Relaxed structures: Hf3S3Se2Te

In Hf3S3Se2Te, every Hf atom was replaced by Ti, Ge or Sn. Each began in the structure of Hf3S3Se2Te, and the atoms and the lattice relaxed within its symmetry.

Hf3S3Se2Te (P3m1), relaxed in rVV10 (our DFT code):
{"group": "P3m1", "cell": {"a": 3.76, "c": 18.437}, "sites": [["Hf", "1b", "1/3", "2/3", 0.0226], ["Hf", "1b", "1/3", "2/3", 0.3315], ["Hf", "1b", "1/3", "2/3", 0.6569], ["S", "1a", 0, 0, 0.2547], ["S", "1c", "2/3", "1/3", 0.0948], ["S", "1c", "2/3", "1/3", 0.4081], ["Se", "1a", 0, 0, 0.5702], ["Se", "1c", "2/3", "1/3", 0.7441], ["Te", "1a", 0, 0, 0.917]]}

Hf3S3Se2Te (P3m1), relaxed in optPBE-vdW (VASP):
{"group": "P3m1", "cell": {"a": 3.748, "c": 18.92}, "sites": [["Hf", "1b", "1/3", "2/3", 0.022], ["Hf", "1b", "1/3", "2/3", 0.3315], ["Hf", "1b", "1/3", "2/3", 0.6572], ["S", "1a", 0, 0, 0.2568], ["S", "1c", "2/3", "1/3", 0.0923], ["S", "1c", "2/3", "1/3", 0.4059], ["Se", "1a", 0, 0, 0.573], ["Se", "1c", "2/3", "1/3", 0.7417], ["Te", "1a", 0, 0, 0.9196]]}

Hf3S3Se2Te (P3m1), relaxed in r2SCAN+rVV10 (our DFT code):
{"group": "P3m1", "cell": {"a": 3.721, "c": 18.483}, "sites": [["Hf", "1b", "1/3", "2/3", 0.0215], ["Hf", "1b", "1/3", "2/3", 0.3317], ["Hf", "1b", "1/3", "2/3", 0.6573], ["S", "1a", 0, 0, 0.2559], ["S", "1c", "2/3", "1/3", 0.093], ["S", "1c", "2/3", "1/3", 0.4072], ["Se", "1a", 0, 0, 0.5724], ["Se", "1c", "2/3", "1/3", 0.7426], ["Te", "1a", 0, 0, 0.9183]]}

Hf3S3Se2Te (P3m1), relaxed in LDA (SIESTA):
{"group": "P3m1", "cell": {"a": 3.634, "c": 17.791}, "sites": [["Hf", "1b", "1/3", "2/3", 0.022], ["Hf", "1b", "1/3", "2/3", 0.3319], ["Hf", "1b", "1/3", "2/3", 0.6573], ["S", "1a", 0, 0, 0.2524], ["S", "1c", "2/3", "1/3", 0.0969], ["S", "1c", "2/3", "1/3", 0.4111], ["Se", "1a", 0, 0, 0.5682], ["Se", "1c", "2/3", "1/3", 0.7471], ["Te", "1a", 0, 0, 0.913]]}

Ti3S3Se2Te (P3m1), relaxed in rVV10 (our DFT code):
{"group": "P3m1", "cell": {"a": 3.543, "c": 18.197}, "sites": [["S", "1a", 0, 0, 0.2551], ["S", "1c", "2/3", "1/3", 0.0963], ["S", "1c", "2/3", "1/3", 0.4073], ["Se", "1a", 0, 0, 0.5683], ["Se", "1c", "2/3", "1/3", 0.7404], ["Te", "1a", 0, 0, 0.9202], ["Ti", "1b", "1/3", "2/3", 0.0271], ["Ti", "1b", "1/3", "2/3", 0.3313], ["Ti", "1b", "1/3", "2/3", 0.6539]]}

Ti3S3Se2Te (P3m1), relaxed in optPBE-vdW (VASP):
{"group": "P3m1", "cell": {"a": 3.536, "c": 18.637}, "sites": [["S", "1a", 0, 0, 0.2569], ["S", "1c", "2/3", "1/3", 0.0942], ["S", "1c", "2/3", "1/3", 0.4054], ["Se", "1a", 0, 0, 0.5707], ["Se", "1c", "2/3", "1/3", 0.7383], ["Te", "1a", 0, 0, 0.9226], ["Ti", "1b", "1/3", "2/3", 0.0265], ["Ti", "1b", "1/3", "2/3", 0.3313], ["Ti", "1b", "1/3", "2/3", 0.6542]]}

Ti3S3Se2Te (P3m1), relaxed in r2SCAN+rVV10 (our DFT code):
{"group": "P3m1", "cell": {"a": 3.507, "c": 18.206}, "sites": [["S", "1a", 0, 0, 0.2561], ["S", "1c", "2/3", "1/3", 0.0949], ["S", "1c", "2/3", "1/3", 0.4066], ["Se", "1a", 0, 0, 0.5702], ["Se", "1c", "2/3", "1/3", 0.7391], ["Te", "1a", 0, 0, 0.9214], ["Ti", "1b", "1/3", "2/3", 0.026], ["Ti", "1b", "1/3", "2/3", 0.3315], ["Ti", "1b", "1/3", "2/3", 0.6543]]}

Ti3S3Se2Te (P3m1), relaxed in LDA (SIESTA):
{"group": "P3m1", "cell": {"a": 3.435, "c": 17.476}, "sites": [["S", "1a", 0, 0, 0.2521], ["S", "1c", "2/3", "1/3", 0.1], ["S", "1c", "2/3", "1/3", 0.4106], ["Se", "1a", 0, 0, 0.5645], ["Se", "1c", "2/3", "1/3", 0.7437], ["Te", "1a", 0, 0, 0.9168], ["Ti", "1b", "1/3", "2/3", 0.0269], ["Ti", "1b", "1/3", "2/3", 0.3314], ["Ti", "1b", "1/3", "2/3", 0.6539]]}

Ge3S3Se2Te (P3m1), relaxed in rVV10 (our DFT code):
{"group": "P3m1", "cell": {"a": 3.574, "c": 18.724}, "sites": [["Ge", "1b", "1/3", "2/3", 0.0348], ["Ge", "1b", "1/3", "2/3", 0.3334], ["Ge", "1b", "1/3", "2/3", 0.652], ["S", "1a", 0, 0, 0.2588], ["S", "1c", "2/3", "1/3", 0.1059], ["S", "1c", "2/3", "1/3", 0.4081], ["Se", "1a", 0, 0, 0.5685], ["Se", "1c", "2/3", "1/3", 0.7371], ["Te", "1a", 0, 0, 0.9014]]}

Ge3S3Se2Te (P3m1), relaxed in optPBE-vdW (VASP):
{"group": "P3m1", "cell": {"a": 3.554, "c": 19.198}, "sites": [["Ge", "1b", "1/3", "2/3", 0.0317], ["Ge", "1b", "1/3", "2/3", 0.3332], ["Ge", "1b", "1/3", "2/3", 0.6539], ["S", "1a", 0, 0, 0.2609], ["S", "1c", "2/3", "1/3", 0.1011], ["S", "1c", "2/3", "1/3", 0.4056], ["Se", "1a", 0, 0, 0.573], ["Se", "1c", "2/3", "1/3", 0.7359], ["Te", "1a", 0, 0, 0.9047]]}

Ge3S3Se2Te (P3m1), relaxed in r2SCAN+rVV10 (our DFT code):
{"group": "P3m1", "cell": {"a": 3.508, "c": 18.647}, "sites": [["Ge", "1b", "1/3", "2/3", 0.0259], ["Ge", "1b", "1/3", "2/3", 0.3326], ["Ge", "1b", "1/3", "2/3", 0.6551], ["S", "1a", 0, 0, 0.2595], ["S", "1c", "2/3", "1/3", 0.0966], ["S", "1c", "2/3", "1/3", 0.4055], ["Se", "1a", 0, 0, 0.5744], ["Se", "1c", "2/3", "1/3", 0.7367], ["Te", "1a", 0, 0, 0.9137]]}

Ge3S3Se2Te (P3m1), relaxed in LDA (SIESTA):
{"group": "P3m1", "cell": {"a": 3.494, "c": 17.837}, "sites": [["Ge", "1b", "1/3", "2/3", 0.0324], ["Ge", "1b", "1/3", "2/3", 0.3307], ["Ge", "1b", "1/3", "2/3", 0.6542], ["S", "1a", 0, 0, 0.2526], ["S", "1c", "2/3", "1/3", 0.1078], ["S", "1c", "2/3", "1/3", 0.4086], ["Se", "1a", 0, 0, 0.5675], ["Se", "1c", "2/3", "1/3", 0.7433], ["Te", "1a", 0, 0, 0.903]]}

Sn3S3Se2Te (P3m1), relaxed in rVV10 (our DFT code):
{"group": "P3m1", "cell": {"a": 3.868, "c": 18.24}, "sites": [["S", "1a", 0, 0, 0.2519], ["S", "1c", "2/3", "1/3", 0.1032], ["S", "1c", "2/3", "1/3", 0.4112], ["Se", "1a", 0, 0, 0.5651], ["Se", "1c", "2/3", "1/3", 0.7445], ["Sn", "1b", "1/3", "2/3", 0.0234], ["Sn", "1b", "1/3", "2/3", 0.3314], ["Sn", "1b", "1/3", "2/3", 0.6541], ["Te", "1a", 0, 0, 0.9152]]}

Sn3S3Se2Te (P3m1), relaxed in optPBE-vdW (VASP):
{"group": "P3m1", "cell": {"a": 3.847, "c": 18.912}, "sites": [["S", "1a", 0, 0, 0.255], ["S", "1c", "2/3", "1/3", 0.0983], ["S", "1c", "2/3", "1/3", 0.4082], ["Se", "1a", 0, 0, 0.57], ["Se", "1c", "2/3", "1/3", 0.7422], ["Sn", "1b", "1/3", "2/3", 0.0214], ["Sn", "1b", "1/3", "2/3", 0.3315], ["Sn", "1b", "1/3", "2/3", 0.6556], ["Te", "1a", 0, 0, 0.9178]]}

Sn3S3Se2Te (P3m1), relaxed in r2SCAN+rVV10 (our DFT code):
{"group": "P3m1", "cell": {"a": 3.781, "c": 18.614}, "sites": [["S", "1a", 0, 0, 0.255], ["S", "1c", "2/3", "1/3", 0.0976], ["S", "1c", "2/3", "1/3", 0.408], ["Se", "1a", 0, 0, 0.5707], ["Se", "1c", "2/3", "1/3", 0.7419], ["Sn", "1b", "1/3", "2/3", 0.0207], ["Sn", "1b", "1/3", "2/3", 0.3314], ["Sn", "1b", "1/3", "2/3", 0.6559], ["Te", "1a", 0, 0, 0.9186]]}

Sn3S3Se2Te (P3m1), relaxed in LDA (SIESTA):
{"group": "P3m1", "cell": {"a": 3.788, "c": 17.346}, "sites": [["S", "1a", 0, 0, 0.2465], ["S", "1c", "2/3", "1/3", 0.1096], ["S", "1c", "2/3", "1/3", 0.413], ["Se", "1a", 0, 0, 0.5606], ["Se", "1c", "2/3", "1/3", 0.7473], ["Sn", "1b", "1/3", "2/3", 0.0261], ["Sn", "1b", "1/3", "2/3", 0.3298], ["Sn", "1b", "1/3", "2/3", 0.6532], ["Te", "1a", 0, 0, 0.914]]}

Ge3S3Se2Te (P3m1), held on the lattice of Hf3S3Se2Te, relaxed in rVV10 (our DFT code):
{"group": "P3m1", "cell": {"a": 3.76, "c": 18.437}, "sites": [["Ge", "1b", "1/3", "2/3", 0.0338], ["Ge", "1b", "1/3", "2/3", 0.3361], ["Ge", "1b", "1/3", "2/3", 0.6513], ["S", "1a", 0, 0, 0.2625], ["S", "1c", "2/3", "1/3", 0.1036], ["S", "1c", "2/3", "1/3", 0.41], ["Se", "1a", 0, 0, 0.5689], ["Se", "1c", "2/3", "1/3", 0.7361], ["Te", "1a", 0, 0, 0.8976]]}

Ge3S3Se2Te (P3m1), held on the lattice of Hf3S3Se2Te, relaxed in optPBE-vdW (VASP):
{"group": "P3m1", "cell": {"a": 3.748, "c": 18.921}, "sites": [["Ge", "1b", "1/3", "2/3", 0.0266], ["Ge", "1b", "1/3", "2/3", 0.3332], ["Ge", "1b", "1/3", "2/3", 0.6518], ["S", "1a", 0, 0, 0.2621], ["S", "1c", "2/3", "1/3", 0.0957], ["S", "1c", "2/3", "1/3", 0.4043], ["Se", "1a", 0, 0, 0.5723], ["Se", "1c", "2/3", "1/3", 0.7323], ["Te", "1a", 0, 0, 0.9218]]}

Ge3S3Se2Te (P3m1), held on the lattice of Hf3S3Se2Te, relaxed in r2SCAN+rVV10 (our DFT code):
{"group": "P3m1", "cell": {"a": 3.721, "c": 18.485}, "sites": [["Ge", "1b", "1/3", "2/3", 0.0233], ["Ge", "1b", "1/3", "2/3", 0.3327], ["Ge", "1b", "1/3", "2/3", 0.6531], ["S", "1a", 0, 0, 0.2621], ["S", "1c", "2/3", "1/3", 0.0936], ["S", "1c", "2/3", "1/3", 0.4033], ["Se", "1a", 0, 0, 0.5741], ["Se", "1c", "2/3", "1/3", 0.7329], ["Te", "1a", 0, 0, 0.9248]]}

Ge3S3Se2Te (P3m1), held on the lattice of Hf3S3Se2Te, relaxed in LDA (SIESTA):
{"group": "P3m1", "cell": {"a": 3.634, "c": 17.793}, "sites": [["Ge", "1b", "1/3", "2/3", 0.0308], ["Ge", "1b", "1/3", "2/3", 0.3303], ["Ge", "1b", "1/3", "2/3", 0.6543], ["S", "1a", 0, 0, 0.2536], ["S", "1c", "2/3", "1/3", 0.1049], ["S", "1c", "2/3", "1/3", 0.4066], ["Se", "1a", 0, 0, 0.5692], ["Se", "1c", "2/3", "1/3", 0.7414], ["Te", "1a", 0, 0, 0.9089]]}
